Relaxed structures: CsAlTe2

In CsAlTe2, every Al atom was replaced by Sc, Ga or In. Each began in the structure of CsAlTe2, and the atoms and the lattice relaxed within its symmetry.

CsAlTe2 (Ama2), relaxed in HSE06 (VASP):
{"group": "Ama2", "cell": {"a": 6.696, "b": 14.078, "c": 8.147}, "sites": [["Al", "4a", 0, 0, 0.3689], ["Cs", "4b", 0.25, 0.1839, 0.9986], ["Te", "4b", 0.25, 0.1082, 0.5298], ["Te", "4b", 0.25, 0.403, 0.6854]]}

CsAlTe2 (Ama2), relaxed in PBEsol (VASP):
{"group": "Ama2", "cell": {"a": 6.632, "b": 13.724, "c": 7.777}, "sites": [["Al", "4a", 0, 0, 0.6354], ["Cs", "4b", 0.25, 0.3031, 0.4845], ["Te", "4b", 0.25, 0.0977, 0.8328], ["Te", "4b", 0.25, 0.3878, 0.9645]]}

CsScTe2 (Ama2), relaxed in HSE06 (VASP):
{"group": "Ama2", "cell": {"a": 7.089, "b": 14.655, "c": 7.971}, "sites": [["Cs", "4b", 0.25, 0.3058, 0.4955], ["Sc", "4a", 0, 0, 0.6276], ["Te", "4b", 0.25, 0.0967, 0.8286], ["Te", "4b", 0.25, 0.383, 0.9655]]}

CsScTe2 (Ama2), relaxed in r2SCAN (VASP):
{"group": "Ama2", "cell": {"a": 7.092, "b": 14.696, "c": 7.725}, "sites": [["Cs", "4b", 0.25, 0.296, 0.4838], ["Sc", "4a", 0, 0, 0.6309], ["Te", "4b", 0.25, 0.0955, 0.8404], ["Te", "4b", 0.25, 0.383, 0.962]]}

CsInTe2 (Ama2), unstable to distortion according to a learned potential, relaxed in PBEsol (VASP) (doubtful: two programs disagree under PBEsol):
{"group": "Ama2", "cell": {"a": 7.094, "b": 13.961, "c": 7.85}, "sites": [["Cs", "4b", 0.25, 0.315, 0.4855], ["In", "4a", 0, 0, 0.6306], ["Te", "4b", 0.25, 0.1057, 0.8359], ["Te", "4b", 0.25, 0.3764, 0.9652]]}

CsInTe2 (Ama2), unstable to distortion according to a learned potential, relaxed in r2SCAN (VASP) (doubtful: two programs disagree under PBEsol):
{"group": "Ama2", "cell": {"a": 7.181, "b": 14.446, "c": 7.81}, "sites": [["Cs", "4b", 0.25, 0.3043, 0.4793], ["In", "4a", 0, 0, 0.6348], ["Te", "4b", 0.25, 0.1008, 0.8413], ["Te", "4b", 0.25, 0.3836, 0.9618]]}

CsScTe2 (Ama2), held on the lattice of CsAlTe2, relaxed in HSE06 (VASP):
{"group": "Ama2", "cell": {"a": 6.696, "b": 14.077, "c": 8.148}, "sites": [["Cs", "4b", 0.25, 0.1962, 0.0003], ["Sc", "4a", 0, 0, 0.3742], ["Te", "4b", 0.25, 0.1221, 0.5427], ["Te", "4b", 0.25, 0.4023, 0.6656]]}

CsScTe2 (Ama2), held on the lattice of CsAlTe2, relaxed in PBEsol (VASP):
{"group": "Ama2", "cell": {"a": 6.632, "b": 13.725, "c": 7.778}, "sites": [["Cs", "4b", 0.25, 0.2957, 0.486], ["Sc", "4a", 0, 0, 0.6272], ["Te", "4b", 0.25, 0.0966, 0.8494], ["Te", "4b", 0.25, 0.373, 0.9546]]}

CsScTe2 (Ama2), held on the lattice of CsAlTe2, relaxed in r2SCAN (VASP):
{"group": "Ama2", "cell": {"a": 6.692, "b": 14.115, "c": 7.848}, "sites": [["Cs", "4b", 0.25, 0.292, 0.4839], ["Sc", "4a", 0, 0, 0.6307], ["Te", "4b", 0.25, 0.0956, 0.8504], ["Te", "4b", 0.25, 0.3789, 0.9522]]}
